Relaxed structures: Si2CGe

One point defect at a time was put into Si2CGe: C vacancy (site 1 of 3); Si-on-C antisite (site 3 of 3); Ge vacancy (site 3 of 3). The perfect cell has 36 atoms. Its lattice was held, and the atoms relaxed.

Si2CGe (Cm), relaxed in LDA (GPAW):
{"group": "Cm", "cell": {"a": 11.542, "b": 3.392, "c": 9.907, "beta": 115.06}, "sites": [["C", "2a", 0.0109, 0, 0.025], ["C", "2a", 0.1598, 0.5, 0.3332], ["C", "2a", 0.4955, 0.5, 0.4777], ["Ge", "2a", 0.1615, 0.5, 0.8195], ["Ge", "2a", 0.3344, 0, 0.1706], ["Ge", "2a", 0.3368, 0, 0.6599], ["Si", "2a", 0.002, 0.5, 0.579], ["Si", "2a", 0.0222, 0.5, 0.1342], ["Si", "2a", 0.1409, 0, 0.4307], ["Si", "2a", 0.1441, 0, 0.9648], ["Si", "2a", 0.3251, 0.5, 0.3207], ["Si", "2a", 0.3667, 0.5, 0.8348]]}

A neutral C vacancy (site 1 of 3) in Si2CGe (Cm), 36-atom cell, relaxed in LDA (GPAW):
35
Lattice="5.7712 -5.0873 0.0004 -5.7712 -5.0873 -0.0004 4.1966 0 -8.9737" pbc="T T T"
Si 2.341 -6.908 -8.582
Si 2.341 -3.267 -8.582
Si 5.066 -6.78 -7.505
Si 5.066 -3.394 -7.505
Ge 7.39 -6.401 -7.388
Ge 1.453 -5.087 -7.377
Ge 7.39 -3.773 -7.388
Si -0.907 -5.087 -7.337
Ge 4.622 -8.427 -5.876
Ge 4.61 -5.087 -5.932
Ge 4.622 -1.747 -5.876
Si 2.352 -8.471 -5.178
Si 2.351 -5.087 -5.223
Si 2.352 -1.703 -5.178
C 2.012 -6.757 -4.278
C 2.012 -3.418 -4.278
C -3.713 -5.087 -4.212
Si 0.143 -6.761 -3.879
Si 5.933 -5.087 -3.863
Si 0.143 -3.413 -3.879
C -0.484 -8.423 -3.062
C -0.484 -1.751 -3.062
C -0.462 -5.087 -2.953
Si 3.338 -6.753 -2.895
Si 3.338 -3.421 -2.895
Si -2.433 -5.087 -2.787
Ge 2.577 -8.43 -1.478
Ge 2.577 -1.745 -1.478
Si 0.219 -8.319 -1.275
Ge 2.806 -5.087 -1.343
Si 0.219 -1.855 -1.275
Si 0.313 -5.087 -1.154
C -0.072 -6.712 -0.208
Si 5.03 -5.087 -0.213
C -0.072 -3.462 -0.208

A neutral Si-on-C antisite (site 3 of 3) in Si2CGe (Cm), 36-atom cell, relaxed in LDA (GPAW):
36
Lattice="5.7712 -5.0873 0.0004 -5.7712 -5.0873 -0.0004 4.1966 0 -8.9737" pbc="T T T"
Si 8.175 -5.087 -8.691
Si 2.382 -6.773 -8.64
Si 2.382 -3.402 -8.64
Si -0.686 -5.087 -7.505
Ge 1.574 -8.495 -7.383
Si 5.035 -6.805 -7.439
Si 5.035 -3.369 -7.439
Ge 1.574 -1.68 -7.383
Ge 1.587 -5.087 -7.342
Ge -1.073 -6.758 -5.925
Ge 4.602 -5.087 -5.928
Ge -1.073 -3.416 -5.925
Si 2.457 -8.525 -5.255
Si 2.457 -1.65 -5.255
Si 2.384 -5.087 -5.185
C 7.698 -5.087 -4.373
C 2.141 -6.856 -4.34
C 2.141 -3.319 -4.34
Si 0.285 -7.02 -3.96
Si 0.285 -3.154 -3.96
Si 5.869 -5.087 -3.892
C -0.441 -8.544 -2.983
Si -0.501 -5.087 -3.028
C -0.441 -1.631 -2.983
Si 3.376 -6.804 -2.893
Si -2.754 -5.087 -2.872
Si 3.376 -3.371 -2.893
Ge 2.645 -5.087 -1.561
Ge 2.595 -8.428 -1.492
Ge 2.595 -1.747 -1.492
Si 0.3 -8.466 -1.177
Si 0.3 -1.709 -1.177
Si 0.378 -5.087 -0.954
C 5.776 -5.087 -0.216
C -0.021 -6.816 -0.138
C -0.021 -3.359 -0.138

A neutral Ge vacancy (site 3 of 3) in Si2CGe (Cm), 36-atom cell, relaxed in LDA (GPAW):
35
Lattice="5.7712 -5.0873 0.0004 -5.7712 -5.0873 -0.0004 4.1966 0 -8.9737" pbc="T T T"
Si 2.39 -6.826 -8.645
Si 2.39 -3.348 -8.645
Si 5.083 -6.78 -7.51
Si -0.806 -5.087 -7.514
Si 5.083 -3.395 -7.51
Ge 7.389 -6.598 -7.39
Ge 1.517 -5.087 -7.376
Ge 7.389 -3.576 -7.39
Ge 4.642 -8.457 -5.895
Ge 4.637 -5.087 -5.89
Ge 4.642 -1.718 -5.895
Si 2.396 -8.467 -5.151
Si 2.359 -5.087 -5.206
Si 2.396 -1.707 -5.151
C 2.026 -6.744 -4.239
C -3.687 -5.087 -4.234
C 2.026 -3.431 -4.239
Si 0.151 -6.782 -3.824
Si 5.986 -5.087 -3.838
Si 0.151 -3.393 -3.824
C -0.444 -8.518 -2.966
C -0.469 -5.087 -2.96
C -0.444 -1.656 -2.966
Si 3.357 -6.347 -2.803
Si -2.413 -5.087 -2.791
Si 3.357 -3.828 -2.803
Ge 2.672 -8.265 -1.56
Ge 2.672 -1.909 -1.56
Si 0.349 -8.475 -1.206
Si 0.431 -5.087 -1.213
Si 0.349 -1.7 -1.206
C 5.751 -5.087 -0.267
C -0.018 -6.795 -0.208
Si 3.818 -5.087 -0.205
C -0.018 -3.38 -0.208
